Computed properties of BaAgSn (P4/nmm)

The starting structure is a calculated one from the Alexandria database (agm002070864).

Structure relaxed by r2SCAN in a DFT program. Relaxed separately: the hybrid HSE06.

Computing times, on virtual CPUs of a shared AMD EPYC server
Method | k-points | One run
r2SCAN | 7×7×5 | 53 s on 1 CPU
r2SCAN+SOC | 7×7×5 | 47 s on 2 CPUs
HSE06 | 6×6×4 | 58 s on 4 CPUs
HSEsol | 6×6×4 | 59 s on 4 CPUs
One run is the wall time to compute the 6-atom cell from scratch, at fixed geometry with those k-points, plus any analysis of its bands, orbitals and charges, which differs between methods.

The plasma energy is the unscreened one, from the bands' slopes on the Fermi surface, which was sampled on a fine grid of its own, and not on the k-mesh. It is not the plasmon's energy, which is shifted by transitions between bands. Among metals that have been measured, Drude fits to optical data mostly come within 10% of such values for simple and noble metals. They are up to about 40% lower for transition metals and their compounds, and lower still for strongly correlated ones. The mean over directions is a root mean square, and can be far from the value in any one direction: here the values in the basal plane and along c differ by a factor of up to 5.1. In so anisotropic a metal, the value for the direction that conducts least is rough, and can be off twofold or more. The resistivity is only the part that phonons cause in a perfect, ordered crystal, by the Boltzmann equation with harmonic phonons and no thermal expansion. In tests, half of 74 compounds measured 1.1 to 2 times r2SCAN's value, or 1.2 to 2.1 times PBEsol's, in part from their defects. A quarter measured more, carbides often several times as much, and a few about a third less than was computed. The mean over directions is the inverse of the mean conductivity, and is near a polycrystal's value. HSE06 tends to make a metal's bands too wide and its moments too large, so a GGA is often nearer to measurement.

The crystal is tetragonal (P4/nmm). Its primitive cell in POSCAR format:
BaAgSn
1.0
4.9555 0 0
0 4.9555 0
0 0 7.7597
Ag Sn Ba
2 2 2
Direct
0 0 0
0.5 0.5 0
0.5 0 0.8077
0 0.5 0.1923
0.5 0 0.3147
0 0.5 0.6853

Property | Method and value
Formation energy (eV/atom) | r2SCAN gives −0.505, HSE06 gives −0.474
Volume per atom (Å³) | r2SCAN gives 31.76, HSE06 gives 31.99
Resistivity from phonons at 300 K (mean over directions), in μΩ cm | r2SCAN gives 54.6
Drude plasma energy (mean over directions), in eV | r2SCAN gives 3.22

It has no band gap in r2SCAN. It has none in HSE06 or HSEsol either.

At 0 K, r2SCAN finds no imaginary vibration in a supercell of 48 atoms.